ScAu2Sn (R-3m)

This crystal was built from UAu2Sn (Fm-3m) by replacing U by Sc.

Method
Structure relaxed by PBEsol in our DFT code. Relaxed separately: the machine-learned potential MACE-MPA-0.

Computing times, on virtual CPUs of a shared AMD EPYC server
Method | k-points | One run
PBEsol (our DFT code) | 8×8×8 | 79 s on 1 CPU
r2SCAN (VASP) | 8×8×8 | not given
MACE-MPA-0 | n/a | under 1 s on 1 CPU
One run is the wall time to compute the 8-atom cell from scratch, at fixed geometry with those k-points, plus any analysis of its bands, orbitals and charges, which differs between methods.

To within 0.02 Å, the relaxed crystal has the higher symmetry Fm-3m. In a test of crystals so near a higher symmetry, about one in twenty had stopped over 1 meV per atom short of its minimum. The density of states is a broadened average over interpolated bands, and can be 20% or more from the value at the Fermi level itself.

Structure
The crystal is trigonal (R-3m). Its 8-atom cell in extended XYZ format, in Å:
8
Lattice="4.1288 0 -2.3837 4.1288 0 2.3837 -2.7525 -7.7875 0" pbc="T T T"
Sn 0 0 0
Sn 2.753 -3.894 0
Au 0 -2.921 0
Au 2.753 -0.973 0
Au 2.753 -6.815 0
Au 5.505 -4.866 0
Sc 5.505 -1.947 0
Sc 0 -5.841 0

Stability
At 0 K, PBEsol finds no imaginary vibration at the zone centre, though MACE-MPA-0 finds a vibration that is very soft or unstable.

Properties
Method | Formation energy (eV/atom) | Volume per atom (Å³) | Bulk modulus (GPa) | Density of states within 0.4 eV of E_F (states/eV per atom)
PBEsol | −0.618 | 19.16 | n/a | 0.37
MACE-MPA-0 | −0.568 | 20.33 | 92 | n/a

It has no band gap in PBEsol.